Relaxed structures: Pb3SnO4

Sheets with different numbers of (001) layers were taken from layered Pb3SnO4, stacked as in the bulk. Indices refer to the conventional cell of the ordered crystal (Pm). Each sheet stands free in vacuum, and its atoms and in-plane lattice relaxed.

Pb3SnO4 (Pm), relaxed in PBE+D3(BJ) (GPAW):
{"group": "Pm", "cell": {"a": 5.577, "b": 4.655, "c": 5.834, "beta": 95.68}, "sites": [["O", "1a", 0.3913, 0, 0.8552], ["O", "1a", 0.9252, 0, 0.1455], ["O", "1b", 0.082, 0.5, 0.8828], ["O", "1b", 0.6249, 0.5, 0.1349], ["Pb", "1a", 0.5284, 0, 0.2346], ["Pb", "1a", 0.9858, 0, 0.7664], ["Pb", "1b", 0.463, 0.5, 0.7552], ["Sn", "1b", 0.9994, 0.5, 0.2255]]}

A sheet of Pb3SnO4 (Pm), 1 layer, relaxed in PBE+D3(BJ) (GPAW):
8
Lattice="4.681 0 0 0 5.6074 0 0 0 15.7873" pbc="T T F"
Pb 0 0.064 6.568
Pb 2.341 2.722 6.552
O 0 2.271 7.14
O 2.341 0.504 7.193
O 2.341 3.423 8.683
O 0 5.103 8.723
Sn 2.341 5.482 9.22
Pb 0 2.861 9.327

A sheet of Pb3SnO4 (Pm), 2 layers, relaxed in PBE+D3(BJ) (GPAW):
16
Lattice="4.6724 0 0 0 5.5825 0 0 0 21.5864" pbc="T T F"
Pb 0 0.04 6.523
Pb 2.336 2.704 6.509
O 0 2.245 7.08
O 2.336 0.485 7.152
O 2.336 3.389 8.652
O 0 5.065 8.684
Sn 2.336 5.44 9.176
Pb 0 2.813 9.291
Pb 2.336 2.154 12.38
Pb 0 5.076 12.413
O 0 1.697 12.95
O 2.336 5.529 13.049
O 2.336 2.839 14.532
O 0 4.515 14.579
Sn 2.336 4.895 15.073
Pb 0 2.27 15.158
